Relaxed structures: IrPtGe2

Hydrostatic pressure was applied to IrPtGe2. The atoms and the lattice relaxed at each pressure.

IrPtGe2 (Pmn21), at 3 GPa, relaxed in r2SCAN (VASP):
{"group": "Pmn2_1", "cell": {"a": 3.659, "b": 5.533, "c": 6.194}, "sites": [["Ge", "2a", 0, 0.4342, 0.0847], ["Ge", "2a", 0, 0.9401, 0.4174], ["Ir", "2a", 0, 0.7493, 0.7986], ["Pt", "2a", 0, 0.2511, 0.6994]]}

IrPtGe2 (Pmn21), at 3 GPa, relaxed in PBEsol (VASP):
{"group": "Pmn2_1", "cell": {"a": 3.655, "b": 5.509, "c": 6.148}, "sites": [["Ge", "2a", 0, 0.4325, 0.0861], ["Ge", "2a", 0, 0.9384, 0.4158], ["Ir", "2a", 0, 0.7515, 0.8012], ["Pt", "2a", 0, 0.2534, 0.6969]]}

IrPtGe2 (Pmn21), at 6 GPa, relaxed in r2SCAN (VASP):
{"group": "Pmn2_1", "cell": {"a": 3.638, "b": 5.515, "c": 6.159}, "sites": [["Ge", "2a", 0, 0.4329, 0.0845], ["Ge", "2a", 0, 0.939, 0.4175], ["Ir", "2a", 0, 0.7506, 0.7997], ["Pt", "2a", 0, 0.2523, 0.6984]]}

IrPtGe2 (Pmn21), at 6 GPa, relaxed in PBEsol (VASP):
{"group": "Pmn2_1", "cell": {"a": 3.635, "b": 5.492, "c": 6.113}, "sites": [["Ge", "2a", 0, 0.4314, 0.0859], ["Ge", "2a", 0, 0.9372, 0.4159], ["Ir", "2a", 0, 0.7526, 0.8022], ["Pt", "2a", 0, 0.2545, 0.696]]}

IrPtGe2 (Pmn21), at 9 GPa, relaxed in r2SCAN (VASP):
{"group": "Pmn2_1", "cell": {"a": 3.619, "b": 5.498, "c": 6.127}, "sites": [["Ge", "2a", 0, 0.4319, 0.0842], ["Ge", "2a", 0, 0.9379, 0.4177], ["Ir", "2a", 0, 0.7517, 0.8007], ["Pt", "2a", 0, 0.2534, 0.6975]]}

IrPtGe2 (Pmn21), at 9 GPa, relaxed in PBEsol (VASP):
{"group": "Pmn2_1", "cell": {"a": 3.617, "b": 5.475, "c": 6.081}, "sites": [["Ge", "2a", 0, 0.4305, 0.0858], ["Ge", "2a", 0, 0.9361, 0.416], ["Ir", "2a", 0, 0.7536, 0.803], ["Pt", "2a", 0, 0.2555, 0.6952]]}

IrPtGe2 (Pmn21), at 12 GPa, relaxed in r2SCAN (VASP):
{"group": "Pmn2_1", "cell": {"a": 3.601, "b": 5.482, "c": 6.099}, "sites": [["Ge", "2a", 0, 0.4311, 0.084], ["Ge", "2a", 0, 0.9369, 0.4178], ["Ir", "2a", 0, 0.7526, 0.8015], ["Pt", "2a", 0, 0.2543, 0.6967]]}

IrPtGe2 (Pmn21), at 12 GPa, relaxed in PBEsol (VASP):
{"group": "Pmn2_1", "cell": {"a": 3.601, "b": 5.459, "c": 6.052}, "sites": [["Ge", "2a", 0, 0.4296, 0.0857], ["Ge", "2a", 0, 0.9352, 0.416], ["Ir", "2a", 0, 0.7545, 0.8038], ["Pt", "2a", 0, 0.2564, 0.6945]]}
